Relaxed structures: ScZrCoZn

In ScZrCoZn, one Sc atom in 8 was replaced by Hf or Ta. All runs used one cell of 32 atoms, in which the atoms and the lattice relaxed.

ScZrCoZn (F-43m), relaxed in HSEsol (doubtful: the cells may be in different spin or electronic states, so their differences needn't come from the stated change):
{"group": "F-43m", "cell": {"a": 6.399}, "sites": [["Co", "4d", 0.25, 0.25, 0.75], ["Sc", "4a", 0, 0, 0], ["Zn", "4c", 0.25, 0.25, 0.25], ["Zr", "4b", 0, 0, 0.5]]}

Hf substituting for Sc in ScZrCoZn (F-43m), 1 in 8, spin-polarized, relaxed in r2SCAN (doubtful: the cells may be in different spin or electronic states, so their differences needn't come from the stated change):
{"group": "F-43m", "cell": {"a": 13.043}, "sites": [["Co", "16e", 0.1231, 0.1231, 0.1231], ["Co", "16e", 0.1252, 0.1252, 0.6252], ["Hf", "4a", 0, 0, 0], ["Sc", "4b", 0, 0, 0.5], ["Sc", "24g", 0.0002, 0.25, 0.25], ["Zn", "16e", 0.1249, 0.1249, 0.3751], ["Zn", "16e", 0.125, 0.125, 0.875], ["Zr", "4c", 0.25, 0.25, 0.25], ["Zr", "4d", 0.25, 0.25, 0.75], ["Zr", "24f", 0, 0, 0.2508]]}

Hf substituting for Sc in ScZrCoZn (F-43m), 1 in 8, spin-polarized, relaxed in PBEsol (doubtful: the cells may be in different spin or electronic states, so their differences needn't come from the stated change):
{"group": "F-43m", "cell": {"a": 12.82}, "sites": [["Co", "16e", 0.1203, 0.1203, 0.1203], ["Co", "16e", 0.126, 0.126, 0.626], ["Hf", "4a", 0, 0, 0], ["Sc", "4b", 0, 0, 0.5], ["Sc", "24g", 0.0002, 0.25, 0.75], ["Zn", "16e", 0.125, 0.125, 0.375], ["Zn", "16e", 0.1253, 0.1253, 0.8747], ["Zr", "4c", 0.25, 0.25, 0.25], ["Zr", "4d", 0.25, 0.25, 0.75], ["Zr", "24f", 0, 0, 0.2507]]}

Hf substituting for Sc in ScZrCoZn (F-43m), 1 in 8, spin-polarized, relaxed in HSE06 (doubtful: the cells may be in different spin or electronic states, so their differences needn't come from the stated change):
{"group": "F-43m", "cell": {"a": 13.155}, "sites": [["Co", "16e", 0.1239, 0.1239, 0.1239], ["Co", "16e", 0.1252, 0.1252, 0.6252], ["Hf", "4a", 0, 0, 0], ["Sc", "4b", 0, 0, 0.5], ["Sc", "24g", 0.0006, 0.25, 0.25], ["Zn", "16e", 0.1248, 0.1248, 0.3752], ["Zn", "16e", 0.1253, 0.1253, 0.8747], ["Zr", "4c", 0.25, 0.25, 0.25], ["Zr", "4d", 0.25, 0.25, 0.75], ["Zr", "24f", 0, 0, 0.2504]]}

Hf substituting for Sc in ScZrCoZn (F-43m), 1 in 8, spin-polarized, relaxed in HSEsol (doubtful: the cells may be in different spin or electronic states, so their differences needn't come from the stated change):
{"group": "F-43m", "cell": {"a": 13.007}, "sites": [["Co", "16e", 0.1233, 0.1233, 0.1233], ["Co", "16e", 0.125, 0.125, 0.625], ["Hf", "4a", 0, 0, 0], ["Sc", "4b", 0, 0, 0.5], ["Sc", "24g", 0.0005, 0.25, 0.25], ["Zn", "16e", 0.1248, 0.1248, 0.3752], ["Zn", "16e", 0.1252, 0.1252, 0.8748], ["Zr", "4c", 0.25, 0.25, 0.25], ["Zr", "4d", 0.25, 0.25, 0.75], ["Zr", "24f", 0, 0, 0.2505]]}

Ta substituting for Sc in ScZrCoZn (F-43m), 1 in 8, spin-polarized, relaxed in r2SCAN (doubtful: the cells may be in different spin or electronic states, so their differences needn't come from the stated change):
{"group": "F-43m", "cell": {"a": 13.009}, "sites": [["Co", "16e", 0.1207, 0.1207, 0.1207], ["Co", "16e", 0.1248, 0.1248, 0.6248], ["Sc", "4b", 0, 0, 0.5], ["Sc", "24g", 0, 0.25, 0.75], ["Ta", "4a", 0, 0, 0], ["Zn", "16e", 0.123, 0.123, 0.877], ["Zn", "16e", 0.1247, 0.1247, 0.3753], ["Zr", "4c", 0.25, 0.25, 0.25], ["Zr", "4d", 0.25, 0.25, 0.75], ["Zr", "24f", 0, 0, 0.2504]]}

Ta substituting for Sc in ScZrCoZn (F-43m), 1 in 8, spin-polarized, relaxed in PBEsol (doubtful: the cells may be in different spin or electronic states, so their differences needn't come from the stated change):
{"group": "F-43m", "cell": {"a": 12.809}, "sites": [["Co", "16e", 0.1122, 0.1122, 0.1122], ["Co", "16e", 0.1266, 0.1266, 0.6266], ["Sc", "4b", 0, 0, 0.5], ["Sc", "24g", 0.0003, 0.25, 0.25], ["Ta", "4a", 0, 0, 0], ["Zn", "16e", 0.124, 0.124, 0.876], ["Zn", "16e", 0.1246, 0.1246, 0.3754], ["Zr", "4c", 0.25, 0.25, 0.25], ["Zr", "4d", 0.25, 0.25, 0.75], ["Zr", "24f", 0, 0, 0.2498]]}

Ta substituting for Sc in ScZrCoZn (F-43m), 1 in 8, spin-polarized, relaxed in HSE06 (doubtful: the cells may be in different spin or electronic states, so their differences needn't come from the stated change):
{"group": "F-43m", "cell": {"a": 13.114}, "sites": [["Co", "16e", 0.1213, 0.1213, 0.1213], ["Co", "16e", 0.1248, 0.1248, 0.6248], ["Sc", "4b", 0, 0, 0.5], ["Sc", "24g", 0.0006, 0.25, 0.25], ["Ta", "4a", 0, 0, 0], ["Zn", "16e", 0.1232, 0.1232, 0.8768], ["Zn", "16e", 0.1246, 0.1246, 0.3754], ["Zr", "4c", 0.25, 0.25, 0.25], ["Zr", "4d", 0.25, 0.25, 0.75], ["Zr", "24f", 0, 0, 0.25]]}

Ta substituting for Sc in ScZrCoZn (F-43m), 1 in 8, spin-polarized, relaxed in HSEsol (doubtful: the cells may be in different spin or electronic states, so their differences needn't come from the stated change):
{"group": "F-43m", "cell": {"a": 12.965}, "sites": [["Co", "16e", 0.1219, 0.1219, 0.1219], ["Co", "16e", 0.1251, 0.1251, 0.6251], ["Sc", "4b", 0, 0, 0.5], ["Sc", "24g", 0.0004, 0.25, 0.25], ["Ta", "4a", 0, 0, 0], ["Zn", "16e", 0.1233, 0.1233, 0.8767], ["Zn", "16e", 0.1249, 0.1249, 0.3751], ["Zr", "4c", 0.25, 0.25, 0.25], ["Zr", "4d", 0.25, 0.25, 0.75], ["Zr", "24f", 0, 0, 0.2499]]}
